Relaxed structures: FeCo7

Biaxial strain was applied to FeCo7 in the (0001) plane. Positive strain is tensile. The atoms and the rest of the lattice relaxed, so that the only stress is the imposed one.

FeCo7 (P-6m2), -0.8% biaxial strain in the (0001) plane, spin-polarized, relaxed in PBEsol (VASP):
{"group": "P-6m2", "cell": {"a": 4.871, "c": 4.016}, "sites": [["Co", "1e", "2/3", "1/3", 0], ["Co", "3j", 0.1674, 0.3348, 0], ["Co", "3k", 0.5002, 0.0003, 0.5], ["Fe", "1b", 0, 0, 0.5]]}

FeCo7 (P-6m2), +0.8% biaxial strain in the (0001) plane, spin-polarized, relaxed in PBEsol (VASP):
{"group": "P-6m2", "cell": {"a": 4.949, "c": 3.977}, "sites": [["Co", "1a", 0, 0, 0], ["Co", "3j", 0.5008, 0.0016, 0], ["Co", "3k", 0.3329, 0.1664, 0.5], ["Fe", "1d", "1/3", "2/3", 0.5]]}

FeCo7 (P-6m2), +1.6% biaxial strain in the (0001) plane, spin-polarized, relaxed in PBEsol (VASP):
{"group": "P-6m2", "cell": {"a": 4.989, "c": 3.957}, "sites": [["Co", "1f", "2/3", "1/3", 0.5], ["Co", "3j", 0.5003, 0.0005, 0], ["Co", "3k", 0.1675, 0.3349, 0.5], ["Fe", "1a", 0, 0, 0]]}

FeCo7 (P-6m2), +1.6% biaxial strain in the (0001) plane, other dimensions held, spin-polarized, relaxed in PBEsol (VASP):
{"group": "P-6m2", "cell": {"a": 4.989, "c": 3.996}, "sites": [["Co", "1f", "2/3", "1/3", 0.5], ["Co", "3j", 0.5002, 0.0005, 0], ["Co", "3k", 0.1675, 0.335, 0.5], ["Fe", "1a", 0, 0, 0]]}
